Relaxed structures: GeSiAs2Cl2

In GeSiAs2Cl2, every As atom was replaced by P, Sb or Bi. Each began in the structure of GeSiAs2Cl2, and the atoms and the lattice relaxed within its symmetry.

GeSiAs2Cl2 (Pmm2), unstable to distortion according to a learned potential, relaxed in PBE+D3(BJ) (VASP):
{"group": "Pmm2", "cell": {"a": 3.609, "b": 3.7, "c": 11.45}, "sites": [["As", "1c", 0.5, 0, 0.1372], ["As", "1c", 0.5, 0, 0.6241], ["Cl", "1b", 0, 0.5, 0.3733], ["Cl", "1b", 0, 0.5, 0.8585], ["Ge", "1d", 0.5, 0.5, 0.0058], ["Si", "1a", 0, 0, 0.5011]]}

GeSiP2Cl2 (Pmm2), unstable to distortion according to a learned potential, relaxed in PBE+D3(BJ) (VASP):
{"group": "Pmm2", "cell": {"a": 3.518, "b": 3.571, "c": 11.279}, "sites": [["Cl", "1b", 0, 0.5, 0.3714], ["Cl", "1b", 0, 0.5, 0.8601], ["Ge", "1d", 0.5, 0.5, 0.0111], ["P", "1c", 0.5, 0, 0.1313], ["P", "1c", 0.5, 0, 0.6188], ["Si", "1a", 0, 0, 0.5073]]}

GeSiSb2Cl2 (Pmm2), unstable to distortion according to a learned potential, relaxed in PBE+D3(BJ) (VASP):
{"group": "Pmm2", "cell": {"a": 3.843, "b": 3.962, "c": 11.552}, "sites": [["Cl", "1b", 0, 0.5, 0.3775], ["Cl", "1b", 0, 0.5, 0.8621], ["Ge", "1d", 0.5, 0.5, 0.9977], ["Sb", "1c", 0.5, 0, 0.1494], ["Sb", "1c", 0.5, 0, 0.6294], ["Si", "1a", 0, 0, 0.4838]]}

GeSiBi2Cl2 (Pmm2), unstable to distortion according to a learned potential, relaxed in PBE+D3(BJ) (VASP):
{"group": "Pmm2", "cell": {"a": 3.934, "b": 4.049, "c": 11.394}, "sites": [["Bi", "1c", 0.5, 0, 0.1555], ["Bi", "1c", 0.5, 0, 0.6346], ["Cl", "1b", 0, 0.5, 0.3768], ["Cl", "1b", 0, 0.5, 0.8593], ["Ge", "1d", 0.5, 0.5, 0.9946], ["Si", "1a", 0, 0, 0.4792]]}

GeSiSb2Cl2 (Pmm2), held on the lattice of GeSiAs2Cl2, relaxed in r2SCAN+D3(BJ) (VASP):
{"group": "Pmm2", "cell": {"a": 3.631, "b": 3.693, "c": 11.385}, "sites": [["Cl", "1b", 0, 0.5, 0.3733], ["Cl", "1b", 0, 0.5, 0.8516], ["Ge", "1d", 0.5, 0.5, 0.9964], ["Sb", "1c", 0.5, 0, 0.153], ["Sb", "1c", 0.5, 0, 0.6371], ["Si", "1a", 0, 0, 0.4886]]}

GeSiSb2Cl2 (Pmm2), held on the lattice of GeSiAs2Cl2, relaxed in PBE+D3(BJ) (VASP):
{"group": "Pmm2", "cell": {"a": 3.609, "b": 3.7, "c": 11.449}, "sites": [["Cl", "1b", 0, 0.5, 0.371], ["Cl", "1b", 0, 0.5, 0.8479], ["Ge", "1d", 0.5, 0.5, 0.997], ["Sb", "1c", 0.5, 0, 0.1575], ["Sb", "1c", 0.5, 0, 0.6386], ["Si", "1a", 0, 0, 0.488]]}
